Computed properties of Ti3Hf3N8 (Imm2)

Ti3Hf3N8 was built from Ge3Si3N8 (Imm2; itself made from Ge3N4 by substitution) by replacing Ge by Zr, then replacing Si by Hf, then replacing Zr by Ti.

Our DFT code relaxed the cell in PBE, with our DFT code's soft PAW datasets, plane waves to 420 eV, Gaussian smearing of 0.1 eV. That geometry also served for LDA (VASP). A copy was also relaxed with the machine-learned potential PET-OMAD-S and r2SCAN (our DFT code).

Computing times, on virtual CPUs of a shared Intel Xeon (Granite Rapids) server
Method | k-points | One run
PBE (our DFT code) | 7×7×7 | 3.3 min on 2 CPUs
LDA (VASP) | 7×7×7 | not given
r2SCAN (our DFT code) | 7×7×7 | 2.1 min on 4 CPUs
PET-OMAD-S | n/a | under 1 s on 1 CPU
One run is the wall time to compute the 14-atom cell from scratch, at fixed geometry with those k-points, plus any analysis of its bands, orbitals and charges, which differs between methods.

A machine-learned potential finds that this structure, once disturbed, distorts and gains at least 5 meV per atom.

Orthorhombic, Imm2 (No. 44), with a = 6.126 Å, b = 6.336 Å, c = 8.839 Å
N 4d (0, 0.217, 0.877), 4c (0.258, 0, 0.625), 4d (0, 0.260, 0.371), 4c (0.242, 0, 0.108)
Hf 4d (0, 0.255, 0.132), 2b (1/2, 0, 0.255)
Ti 4c (0.243, 0, 0.885), 2a (0, 0, 0.499)

Band gap (eV): PBE gives 0.86, r2SCAN gives 1.08, LDA gives 0.77
Formation energy (eV/atom): PBE gives −1.416, PET-OMAD-S gives −1.621, r2SCAN gives −1.691
Volume per atom (Å³): PBE gives 12.25, PET-OMAD-S gives 11.81, r2SCAN gives 12.06
Harmonic-mean electron mass (m_e): r2SCAN gives 0.398, LDA gives 0.389
Harmonic-mean hole mass (m_e): r2SCAN gives 0.70
Highest TO phonon at Γ (cm⁻¹): PBE gives 811, PET-OMAD-S gives 828

In PBE the gap is indirect; the valence edge is mainly N p; the conduction edge is mainly Ti d and Hf d.

At 0 K, PBE finds it unstable, with imaginary vibration at the zone centre (down to 178i cm⁻¹).